Computed properties of CaZnSiTe4 (I-4)

This crystal was built from Mg2SiTe4 (I-42m) by replacing Mg by Ca, then replacing 50% of the Ca by Zn in an ordered pattern.

Structure relaxed by r2SCAN in our DFT code. Also run on that structure: the hybrid HSE06 (VASP). Relaxed separately: PBEsol (our DFT code).

Computing times, on virtual CPUs of a shared AMD EPYC server
Method | k-points | One run
r2SCAN (our DFT code) | 4×4×4 | 48 s on 1 CPU
PBEsol (our DFT code) | 4×4×4 | 24 s on 1 CPU
LAK (VASP) | 4×4×4 | not given
HLE17 (VASP) | 4×4×4 | not given
DD-RSH-CAM (VASP) | 3×3×3 | not given
HSE06 (VASP) | 3×3×3 | not given
One run is the wall time to compute the 7-atom cell from scratch, at fixed geometry with those k-points, plus any analysis of its bands, orbitals and charges, which differs between methods. One run of DD-RSH-CAM (VASP) leaves out the run for its permittivity.

A machine-learned potential finds that this structure, once disturbed, distorts and gains at least 10 meV per atom. Spin-orbit coupling is left out of the properties listed below, though the crystal holds Te.

data_CaZnSiTe4
_symmetry_space_group_name_H-M 'I-4'
_symmetry_Int_Tables_number 82
_cell_length_a 7.107
_cell_length_b 7.107
_cell_length_c 9.604
_cell_angle_alpha 90
_cell_angle_beta 90
_cell_angle_gamma 90
loop_
_atom_site_label
_atom_site_fract_x
_atom_site_fract_y
_atom_site_fract_z
Zn1 0.5 0 0.25
Ca1 0 0.5 0.25
Si1 0 0 0
Te1 0.3004 0.2436 0.3939

Ca has 4 Te at 3.13 Å; Zn has 4 Te at 2.63 Å; Si has 4 Te at 2.52 Å.

Band gap (eV): r2SCAN gives 1.80, HSE06 gives 2.23, PBEsol gives 1.41
Formation energy (eV/atom): r2SCAN gives −0.661, PBEsol gives −0.501
Volume per atom (Å³): r2SCAN gives 34.65, PBEsol gives 32.15
Mean static permittivity: r2SCAN gives 10.3, PBEsol gives 12.6
Bulk modulus (GPa): PBEsol gives 18
Harmonic-mean electron mass (m_e): r2SCAN gives 1.806

In r2SCAN the gap is indirect; the valence edge is mainly Te p; the conduction edge is mainly Te p and Si s.

At 0 K, r2SCAN finds no imaginary vibration at the zone centre, though the machine-learned potential SevenNet-0 finds it unstable against strain.